Hf2PdS6 (P-1)

Hf2PdS6 was modelled from Ti2PdS6 (P-1) by replacing Ti by Hf.

The geometry is from HSE06+D3 (VASP, 450 eV cutoff) under symmetry constraints. Values from r2SCAN+D3(BJ) (VASP) and the machine-learned potential SevenNet-0+D3(BJ) follow a separate relaxation.

Computing times, on virtual CPUs of a shared Intel Xeon server
Method | k-points | One run
HSE06+D3 (VASP) | 5×3×2 | not given
r2SCAN+D3(BJ) (VASP) | 9×5×3 | not given
MS-B86bl (VASP) | 9×5×3 | not given
GLLB-SC (GPAW) | 9×5×3 | 3.6 min on 2 CPUs
SCAN0 (VASP) | 5×3×2 | not given
SevenNet-0+D3(BJ) | n/a | under 1 s on 1 CPU
One run is the wall time to compute the 9-atom cell from scratch, at fixed geometry with those k-points, plus any analysis of its bands, orbitals and charges, which differs between methods. Semilocal runs correct the energies, forces and stresses of HSE06+D3 (VASP) for a coarse k-mesh, and a single run's time leaves them out.

The formation energy's elemental references include the S8 molecule. HSE06+D3 (VASP): In tests on layered crystals, this functional mostly had a layer's own lattice within 1%, but put the layers 2 to 3% too far apart. The HSE06+D3 k-mesh is coarse, which can put its gap about 0.05 eV off.

The crystal is triclinic (P-1). Its primitive cell in POSCAR format:
Hf2PdS6
1.0
3.4048 0.0052 0.0034
-1.5986 5.8435 -0.1017
-1.1932 -2.1616 9.5402
S Hf Pd
6 2 1
Direct
0.0356 0.8365 0.4558
0.9644 0.1635 0.5442
0.1119 0.3059 0.8852
0.8881 0.6941 0.1148
0.1826 0.2383 0.2312
0.8174 0.7617 0.7688
0.4383 0.0588 0.7306
0.5617 0.9412 0.2694
0 0 0

Hf has 7 S at 2.49 to 2.78 Å; Pd has 4 S at 2.33 to 2.36 Å.

Property | HSE06+D3 | r2SCAN+D3(BJ) | SevenNet-0+D3(BJ)
Band gap (eV) | 1.59 | 0.95 | n/a
Formation energy (eV/atom) | n/a | −1.249 | −1.176
Volume per atom (Å³) | 21.02 | 20.52 | 18.82
Bulk modulus (GPa) | n/a | n/a | 54
Harmonic-mean electron mass (m_e) | n/a | 0.603 | n/a

In HSE06+D3 the gap is indirect. SCAN0 typically makes a semiconductor's gap 0.7 eV too wide. The hybrid SCAN0 in the program VASP disagrees on the band gap, giving 2.44 eV. LDA in the program GPAW disagrees on the band gap, giving 0.55 eV.

At 0 K, SevenNet-0+D3(BJ) finds no imaginary vibration in a supercell of 72 atoms.